Relaxed structures: Ca2Ti2SnO8

Films of Ca2Ti2SnO8 were cut with (100) or (110) faces. Each has the bulk's composition, and bare surfaces. Indices refer to the conventional cell of the ordered crystal (C2/m). The in-plane lattice was held at the bulk's, and all atoms relaxed.

The (100) surface of Ca2Ti2SnO8 (C2/m), 10.4 Å film, relaxed in HSE06 (VASP):
26
Lattice="6.0886 0 0 0 5.2381 0 0 0 22.9028" pbc="T T F"
Ca 0 0.595 6.88
O 0 3.8 7.65
O 1.651 1.57 7.77
O 4.437 1.57 7.77
O 3.044 4.048 7.794
Ti 1.445 3.18 8.774
Ti 4.644 3.18 8.774
Sn 3.044 0.556 8.858
O 0 2.535 9.833
O 3.044 2.352 9.869
O 1.637 4.754 9.932
O 4.451 4.754 9.932
Ca 0 0.574 11.179
Ca 3.044 3.812 11.724
O 0 2.034 13.034
O 1.407 4.869 12.971
O 4.682 4.869 12.971
O 3.044 1.851 13.07
Sn 0 3.829 14.045
Ti 1.599 1.206 14.129
Ti 4.489 1.206 14.129
O 0 0.337 15.108
O 1.393 2.816 15.133
O 4.696 2.816 15.133
O 3.044 0.586 15.253
Ca 3.044 3.791 16.023

The (100) surface of Ca2Ti2SnO8 (C2/m), 10.4 Å film, relaxed in PBEsol (VASP):
26
Lattice="6.0769 0 0 0 5.2458 0 0 0 22.9028" pbc="T T F"
Ca 0 0.573 6.904
O 0 3.793 7.654
O 1.644 1.562 7.771
O 4.433 1.562 7.771
O 3.038 4.036 7.803
Ti 1.442 3.175 8.787
Ti 4.635 3.175 8.787
Sn 3.038 0.547 8.875
O 3.038 2.353 9.89
O 0 2.527 9.859
O 1.624 4.751 9.957
O 4.453 4.751 9.957
Ca 0 0.576 11.187
Ca 3.038 3.816 11.716
O 1.415 4.887 12.945
O 4.662 4.887 12.945
O 3.038 1.865 13.044
O 0 2.039 13.013
Sn 0 3.845 14.028
Ti 1.596 1.217 14.115
Ti 4.481 1.217 14.115
O 0 0.356 15.1
O 1.394 2.83 15.132
O 4.683 2.83 15.132
O 3.038 0.599 15.248
Ca 3.038 3.819 15.999

The (100) surface of Ca2Ti2SnO8 (C2/m), 10.4 Å film, relaxed in r2SCAN (VASP):
26
Lattice="6.1053 0 0 0 5.2531 0 0 0 22.9028" pbc="T T F"
Ca 0 0.589 6.86
O 0 3.803 7.637
O 1.655 1.564 7.761
O 4.45 1.564 7.761
O 3.053 4.053 7.785
Ti 1.45 3.185 8.772
Ti 4.655 3.185 8.772
Sn 3.053 0.554 8.857
O 0 2.536 9.844
O 3.053 2.354 9.873
O 1.64 4.767 9.936
O 4.466 4.767 9.936
Ca 0 0.576 11.182
Ca 3.053 3.822 11.721
O 0 2.044 13.029
O 1.413 4.884 12.967
O 4.692 4.884 12.967
O 3.053 1.862 13.058
Sn 0 3.845 14.046
Ti 1.603 1.214 14.131
Ti 4.503 1.214 14.131
O 0 0.345 15.118
O 1.398 2.834 15.142
O 4.707 2.834 15.142
O 3.053 0.595 15.266
Ca 3.053 3.809 16.042

The (110) surface of Ca2Ti2SnO8 (C2/m), 10.5 Å film, relaxed in HSE06 (VASP):
26
Lattice="5.2381 -0.0077 0 -2.0391 6.0796 0 0 0 22.4298" pbc="T T F"
O 2.428 5.416 6.545
O 1.768 2.642 6.76
Ca 2.595 0.483 7.085
Ti 2.997 3.989 7.267
O -0.44 4.521 7.681
O 4.076 1.898 8.155
Sn 0.571 2.913 8.45
O 2.317 3.95 9.051
O 1.644 1.305 9.189
Ti 3.277 2.056 9.929
Ca -1.417 5.505 10.11
O -0.447 3.29 10.244
O 3.894 0.528 10.735
O 2.517 2.407 11.695
O -0.419 5.733 12.186
Ca 0.552 3.518 12.32
Ti 3.134 0.88 12.501
O -0.471 1.638 13.241
O 2.056 5.065 13.379
Sn 0.602 0.03 13.98
O 2.336 1.037 14.275
O -0.426 4.502 14.749
Ti 1.375 5.026 15.162
Ca 3.816 2.453 15.344
O 4.643 0.294 15.67
O 1.945 3.599 15.885
